Relaxed structures: ZrCuSiP

Films of ZrCuSiP with (100) faces were cut to different thicknesses. Each has the bulk's composition, and bare surfaces. Indices refer to the conventional cell of the ordered crystal (P4/nmm). The in-plane lattice was held at the bulk's, and all atoms relaxed.

ZrCuSiP (P4/nmm), relaxed in PBEsol (GPAW):
{"group": "P4/nmm", "origin": 2, "cell": {"a": 3.563, "c": 9.356}, "sites": [["Cu", "2b", 0.25, 0.75, 0.5], ["P", "2c", 0.25, 0.25, 0.3275], ["Si", "2a", 0.25, 0.75, 0], ["Zr", "2c", 0.25, 0.25, 0.7693]]}
